Relaxed structures: SnGeSi

Biaxial strain was applied to SnGeSi in the (100) plane. Positive strain is tensile. Indices refer to the conventional cell of the ordered crystal (C2/m). The atoms and the rest of the lattice relaxed, so that the only stress is the imposed one.

SnGeSi (C2/m), relaxed in BEEF-vdW (VASP):
{"group": "C2/m", "cell": {"a": 13.96, "b": 4.199, "c": 6.011, "beta": 115.01}, "sites": [["Ge", "4i", 0.0879, 0, 0.6839], ["Si", "4i", 0.244, 0, 0.5995], ["Sn", "4i", 0.095, 0.5, 0.9629]]}

SnGeSi (C2/m), relaxed in HSE06 (our DFT code):
{"group": "C2/m", "cell": {"a": 13.749, "b": 4.146, "c": 5.906, "beta": 115.02}, "sites": [["Ge", "4i", 0.0872, 0, 0.6848], ["Si", "4i", 0.244, 0, 0.6012], ["Sn", "4i", 0.0942, 0.5, 0.9612]]}

SnGeSi (C2/m), relaxed in LDA (CP2K):
{"group": "C2/m", "cell": {"a": 13.539, "b": 4.087, "c": 5.812, "beta": 115.04}, "sites": [["Ge", "4i", 0.0868, 0, 0.6856], ["Si", "4i", 0.2441, 0, 0.6021], ["Sn", "4i", 0.0935, 0.5, 0.9605]]}

SnGeSi (C2/m), -0.8% biaxial strain in the (100) plane, relaxed in r2SCAN (our DFT code):
{"group": "C2/m", "cell": {"a": 13.779, "b": 4.113, "c": 5.865, "beta": 114.76}, "sites": [["Ge", "4i", 0.0869, 0, 0.6832], ["Si", "4i", 0.2436, 0, 0.6012], ["Sn", "4i", 0.0942, 0.5, 0.9622]]}

SnGeSi (C2/m), -0.8% biaxial strain in the (100) plane, relaxed in PBEsol (our DFT code):
{"group": "C2/m", "cell": {"a": 13.745, "b": 4.102, "c": 5.852, "beta": 114.71}, "sites": [["Ge", "4i", 0.087, 0, 0.6831], ["Si", "4i", 0.2436, 0, 0.6006], ["Sn", "4i", 0.0945, 0.5, 0.9632]]}

SnGeSi (C2/m), -0.8% biaxial strain in the (100) plane, relaxed in BEEF-vdW (VASP):
{"group": "C2/m", "cell": {"a": 13.983, "b": 4.166, "c": 5.963, "beta": 114.74}, "sites": [["Ge", "4i", 0.0877, 0, 0.683], ["Si", "4i", 0.2438, 0, 0.5997], ["Sn", "4i", 0.095, 0.5, 0.964]]}

SnGeSi (C2/m), -0.8% biaxial strain in the (100) plane, relaxed in HSE06 (our DFT code):
{"group": "C2/m", "cell": {"a": 13.772, "b": 4.112, "c": 5.859, "beta": 114.74}, "sites": [["Ge", "4i", 0.087, 0, 0.6838], ["Si", "4i", 0.2439, 0, 0.6015], ["Sn", "4i", 0.0942, 0.5, 0.9624]]}

SnGeSi (C2/m), -0.8% biaxial strain in the (100) plane, relaxed in LDA (CP2K):
{"group": "C2/m", "cell": {"a": 13.563, "b": 4.054, "c": 5.765, "beta": 114.76}, "sites": [["Ge", "4i", 0.0866, 0, 0.6847], ["Si", "4i", 0.2439, 0, 0.6025], ["Sn", "4i", 0.0935, 0.5, 0.9617]]}

SnGeSi (C2/m), -1.6% biaxial strain in the (100) plane, relaxed in r2SCAN (our DFT code):
{"group": "C2/m", "cell": {"a": 13.807, "b": 4.08, "c": 5.818, "beta": 114.47}, "sites": [["Ge", "4i", 0.0867, 0, 0.6821], ["Si", "4i", 0.2434, 0, 0.6016], ["Sn", "4i", 0.0943, 0.5, 0.9635]]}

SnGeSi (C2/m), -1.6% biaxial strain in the (100) plane, relaxed in PBEsol (our DFT code):
{"group": "C2/m", "cell": {"a": 13.781, "b": 4.069, "c": 5.804, "beta": 114.41}, "sites": [["Ge", "4i", 0.0867, 0, 0.6819], ["Si", "4i", 0.2434, 0, 0.6011], ["Sn", "4i", 0.0945, 0.5, 0.9647]]}

SnGeSi (C2/m), -1.6% biaxial strain in the (100) plane, relaxed in BEEF-vdW (VASP):
{"group": "C2/m", "cell": {"a": 14.013, "b": 4.132, "c": 5.914, "beta": 114.46}, "sites": [["Ge", "4i", 0.0875, 0, 0.6816], ["Si", "4i", 0.2436, 0, 0.6001], ["Sn", "4i", 0.095, 0.5, 0.9651]]}

SnGeSi (C2/m), -1.6% biaxial strain in the (100) plane, relaxed in HSE06 (our DFT code):
{"group": "C2/m", "cell": {"a": 13.8, "b": 4.079, "c": 5.812, "beta": 114.46}, "sites": [["Ge", "4i", 0.0868, 0, 0.6826], ["Si", "4i", 0.2436, 0, 0.6018], ["Sn", "4i", 0.0942, 0.5, 0.9638]]}

SnGeSi (C2/m), -1.6% biaxial strain in the (100) plane, relaxed in LDA (CP2K):
{"group": "C2/m", "cell": {"a": 13.593, "b": 4.021, "c": 5.718, "beta": 114.47}, "sites": [["Ge", "4i", 0.0864, 0, 0.6836], ["Si", "4i", 0.2437, 0, 0.6029], ["Sn", "4i", 0.0935, 0.5, 0.963]]}

SnGeSi (C2/m), -2.4% biaxial strain in the (100) plane, relaxed in r2SCAN (our DFT code):
{"group": "C2/m", "cell": {"a": 13.84, "b": 4.046, "c": 5.77, "beta": 114.17}, "sites": [["Ge", "4i", 0.0865, 0, 0.6808], ["Si", "4i", 0.2432, 0, 0.602], ["Sn", "4i", 0.0943, 0.5, 0.965]]}

SnGeSi (C2/m), -2.4% biaxial strain in the (100) plane, relaxed in PBEsol (our DFT code):
{"group": "C2/m", "cell": {"a": 13.825, "b": 4.036, "c": 5.757, "beta": 114.09}, "sites": [["Ge", "4i", 0.0865, 0, 0.6804], ["Si", "4i", 0.2431, 0, 0.6017], ["Sn", "4i", 0.0946, 0.5, 0.9664]]}

SnGeSi (C2/m), -2.4% biaxial strain in the (100) plane, relaxed in BEEF-vdW (VASP):
{"group": "C2/m", "cell": {"a": 14.046, "b": 4.098, "c": 5.866, "beta": 114.16}, "sites": [["Ge", "4i", 0.0873, 0, 0.6805], ["Si", "4i", 0.2434, 0, 0.6005], ["Sn", "4i", 0.095, 0.5, 0.9667]]}

SnGeSi (C2/m), -2.4% biaxial strain in the (100) plane, relaxed in HSE06 (our DFT code):
{"group": "C2/m", "cell": {"a": 13.832, "b": 4.046, "c": 5.765, "beta": 114.16}, "sites": [["Ge", "4i", 0.0866, 0, 0.6814], ["Si", "4i", 0.2434, 0, 0.6022], ["Sn", "4i", 0.0943, 0.5, 0.9652]]}

SnGeSi (C2/m), -2.4% biaxial strain in the (100) plane, relaxed in LDA (CP2K):
{"group": "C2/m", "cell": {"a": 13.63, "b": 3.989, "c": 5.672, "beta": 114.16}, "sites": [["Ge", "4i", 0.0862, 0, 0.6822], ["Si", "4i", 0.2435, 0, 0.6034], ["Sn", "4i", 0.0936, 0.5, 0.9645]]}

SnGeSi (C2/m), -2.4% biaxial strain in the (100) plane, other dimensions held, relaxed in r2SCAN (our DFT code):
{"group": "C2/m", "cell": {"a": 13.697, "b": 4.046, "c": 5.77, "beta": 114.51}, "sites": [["Ge", "4i", 0.0867, 0, 0.6818], ["Si", "4i", 0.2432, 0, 0.6011], ["Sn", "4i", 0.0944, 0.5, 0.964]]}

SnGeSi (C2/m), -2.4% biaxial strain in the (100) plane, other dimensions held, relaxed in PBEsol (our DFT code):
{"group": "C2/m", "cell": {"a": 13.657, "b": 4.036, "c": 5.757, "beta": 114.47}, "sites": [["Ge", "4i", 0.0867, 0, 0.6817], ["Si", "4i", 0.2432, 0, 0.6005], ["Sn", "4i", 0.0947, 0.5, 0.9652]]}

SnGeSi (C2/m), -2.4% biaxial strain in the (100) plane, other dimensions held, relaxed in BEEF-vdW (VASP):
{"group": "C2/m", "cell": {"a": 13.901, "b": 4.098, "c": 5.866, "beta": 114.48}, "sites": [["Ge", "4i", 0.0874, 0, 0.6815], ["Si", "4i", 0.2434, 0, 0.5997], ["Sn", "4i", 0.0951, 0.5, 0.9657]]}

SnGeSi (C2/m), -2.4% biaxial strain in the (100) plane, other dimensions held, relaxed in HSE06 (our DFT code):
{"group": "C2/m", "cell": {"a": 13.69, "b": 4.046, "c": 5.765, "beta": 114.5}, "sites": [["Ge", "4i", 0.0868, 0, 0.6823], ["Si", "4i", 0.2435, 0, 0.6013], ["Sn", "4i", 0.0943, 0.5, 0.9643]]}

SnGeSi (C2/m), -2.4% biaxial strain in the (100) plane, other dimensions held, relaxed in LDA (CP2K):
{"group": "C2/m", "cell": {"a": 13.481, "b": 3.989, "c": 5.672, "beta": 114.51}, "sites": [["Ge", "4i", 0.0864, 0, 0.6833], ["Si", "4i", 0.2436, 0, 0.6025], ["Sn", "4i", 0.0936, 0.5, 0.9634]]}
